Crystal record: W2SnS4Se2 (P3m1)

This crystal was built from W2CrS4Se2 (P3m1) by replacing Cr by Sn.

Method
Our DFT code relaxed the cell in r2SCAN+rVV10, with our DFT code's soft PAW datasets, plane waves to 500 eV, Gaussian smearing of 0.1 eV. A copy was also relaxed with rVV10 (our DFT code).

Computing times, on virtual CPUs of a shared Intel Xeon server
Method | k-points | One run
r2SCAN+rVV10 (our DFT code) | 11×11×2 | 3.6 min on 1 CPU
r2SCAN+rVV10 (VASP) | 11×11×2 | not given
rVV10 (our DFT code) | 11×11×2 | 1.7 min on 1 CPU
r2SCAN (VASP) | 11×11×2 | not given
TASK (VASP) | 11×11×2 | not given
HSE12 (our DFT code) | 6×6×1 | 3.6 min on 1 CPU
HSE06 (our DFT code) | 10×10×2 | 3.9 min on 6 CPUs
One run is the wall time to compute the 9-atom cell from scratch, at fixed geometry with those k-points, plus any analysis of its bands, orbitals and charges, which differs between methods.

A machine-learned potential finds that this structure, once disturbed, distorts and gains at least 80 meV per atom. The formation energy's elemental references include the S8 molecule. The density of states is a broadened average over interpolated bands, and can be 20% or more from the value at the Fermi level itself.

Structure
Trigonal, P3m1 (No. 156), with a = 3.261 Å, c = 19.969 Å
S 1a (0, 0, 0.5878), 1a (0, 0, 0.7413), 1b (1/3, 2/3, 0.2786), 1b (1/3, 2/3, 0.4321)
Sn 1a (0, 0, 0.0036)
Se 1b (1/3, 2/3, 0.1055), 1b (1/3, 2/3, 0.9018)
W 1a (0, 0, 0.3553), 1b (1/3, 2/3, 0.6645)

Properties
Property | Method and value
Formation energy (eV/atom) | r2SCAN+rVV10 gives −0.540, rVV10 gives −0.484
Volume per atom (Å³) | r2SCAN+rVV10 gives 20.44, rVV10 gives 21.12
Density of states at E_F (states/eV per atom) | r2SCAN+rVV10 gives 0.17, rVV10 gives 0.25

It has no band gap in r2SCAN+rVV10, and the states at the Fermi level are mainly Se p. It has none in HSE06 either.